Relaxed structures: Nb3Si

Biaxial strain was applied to Nb3Si in the (001) plane. Positive strain is tensile. The atoms and the rest of the lattice relaxed, so that the only stress is the imposed one.

Nb3Si (I-4), relaxed in PBE (VASP):
{"group": "I-4", "cell": {"a": 10.306, "c": 5.15}, "sites": [["Nb", "8g", 0.014, 0.1432, 0.7354], ["Nb", "8g", 0.0822, 0.5967, 0.5122], ["Nb", "8g", 0.1927, 0.7167, 0.9964], ["Si", "8g", 0.0259, 0.2086, 0.2325]]}

Nb3Si (I-4), -0.75% biaxial strain in the (001) plane, relaxed in PBE (VASP):
{"group": "I-4", "cell": {"a": 10.229, "c": 5.185}, "sites": [["Nb", "8g", 0.0127, 0.6445, 0.4838], ["Nb", "8g", 0.0821, 0.0961, 0.2621], ["Nb", "8g", 0.1946, 0.2169, 0.7458], ["Si", "8g", 0.0243, 0.7085, 0.9821]]}

Nb3Si (I-4), -1.5% biaxial strain in the (001) plane, relaxed in PBE (VASP):
{"group": "I-42m", "cell": {"a": 10.151, "c": 5.228}, "sites": [["Nb", "8g", 0, 0.3538, 0.5], ["Nb", "8i", 0.0863, 0.0863, 0.2611], ["Nb", "8i", 0.2142, 0.2142, 0.7408], ["Si", "8f", 0, 0.2899, 0]]}

Nb3Si (I-4), -2.25% biaxial strain in the (001) plane, relaxed in PBE (VASP):
{"group": "I-4", "cell": {"a": 10.074, "c": 5.258}, "sites": [["Nb", "8g", 0, 0.6471, 0.4999], ["Nb", "8g", 0.0864, 0.9136, 0.7386], ["Nb", "8g", 0.2145, 0.2146, 0.7404], ["Si", "8g", 0.0001, 0.7102, 0]]}

Nb3Si (I-4), -2.25% biaxial strain in the (001) plane, other dimensions held, relaxed in PBE (VASP):
{"group": "I-4", "cell": {"a": 10.074, "c": 5.15}, "sites": [["Nb", "8g", 0, 0.6457, 0.5], ["Nb", "8g", 0.0861, 0.9139, 0.7392], ["Nb", "8g", 0.2145, 0.2145, 0.7407], ["Si", "8g", 0.0001, 0.7103, 0]]}
